Relaxed structures: NbO2

Films of NbO2 with (110) faces were cut to different thicknesses. Each has the bulk's composition, and bare surfaces. The in-plane lattice was held at the bulk's, and all atoms relaxed.

The (110) surface of NbO2 (I41/a), 3.4 Å film, relaxed in PBE (VASP):
12
Lattice="6.0413 0 0 -3.0207 6.8689 0 0 0 16.0681" pbc="T T F"
O 2.181 5.116 6.776
O -0.671 5.187 6.776
O 0.74 0.43 7.714
O 3.791 3.004 7.714
Nb -2.266 5.152 7.751
Nb 2.266 1.717 7.992
Nb -0.755 1.717 8.076
Nb 0.755 5.152 8.317
O 3.761 0.43 8.354
O 0.77 3.004 8.354
O -0.839 5.116 9.292
O 2.35 5.187 9.292

The (110) surface of NbO2 (I41/a), 6.9 Å film, relaxed in PBE (VASP):
24
Lattice="6.0413 0 0 -3.0207 6.8689 0 0 0 19.5027" pbc="T T F"
O -0.755 5.154 6.519
O 2.296 5.157 6.52
Nb 0.776 5.269 7.633
Nb 3.797 5.023 7.682
O 0.741 0.254 7.946
O 3.76 0.394 7.934
O 3.76 3.019 7.926
O 0.743 3.179 7.896
Nb -0.616 1.717 8.383
Nb 2.116 1.716 8.385
O -0.742 5.135 9.218
O 2.249 5.132 9.216
O -0.742 1.734 10.285
O 2.249 1.737 10.287
Nb -0.616 5.152 11.12
Nb 2.116 5.152 11.118
O 0.743 3.69 11.607
O 3.76 3.85 11.576
O -2.281 6.474 11.569
O 0.741 6.615 11.557
Nb 3.797 1.845 11.82
Nb 0.776 1.6 11.87
O 2.296 1.712 12.983
O 5.286 1.714 12.984

The (110) surface of NbO2 (I41/a), 10.3 Å film, relaxed in PBE (VASP):
36
Lattice="6.0413 0 0 -3.0207 6.8689 0 0 0 22.9373" pbc="T T F"
O 2.178 5.132 6.695
O -0.879 5.165 6.677
O 0.74 0.256 7.799
O 3.811 0.42 7.753
O 3.815 3.019 7.788
O 0.729 3.166 7.765
Nb 0.57 5.273 7.816
Nb 3.595 5.03 7.89
Nb 2.122 1.719 8.026
Nb -0.65 1.713 8.221
O 2.23 5.088 9.371
O -0.724 5.209 9.355
O 2.265 1.721 9.893
O -0.746 1.722 10.064
Nb 0.933 1.656 11.475
Nb 3.598 1.778 11.463
O 0.613 3.639 11.475
O 3.837 3.804 11.472
Nb 2.158 5.098 11.466
Nb -0.648 5.205 11.472
O -2.327 6.5 11.465
O 0.897 6.665 11.462
O 5.277 1.712 12.874
O 2.266 1.713 13.044
O 2.234 5.094 13.582
O -0.72 5.215 13.566
Nb 5.181 1.721 14.717
Nb 2.409 1.716 14.912
Nb -2.085 5.274 15.048
O 0.716 0.415 15.149
O 3.791 3.178 15.139
Nb 0.94 5.031 15.121
O 3.802 0.268 15.172
O 0.72 3.014 15.184
O -0.668 5.171 16.242
O 2.389 5.138 16.26
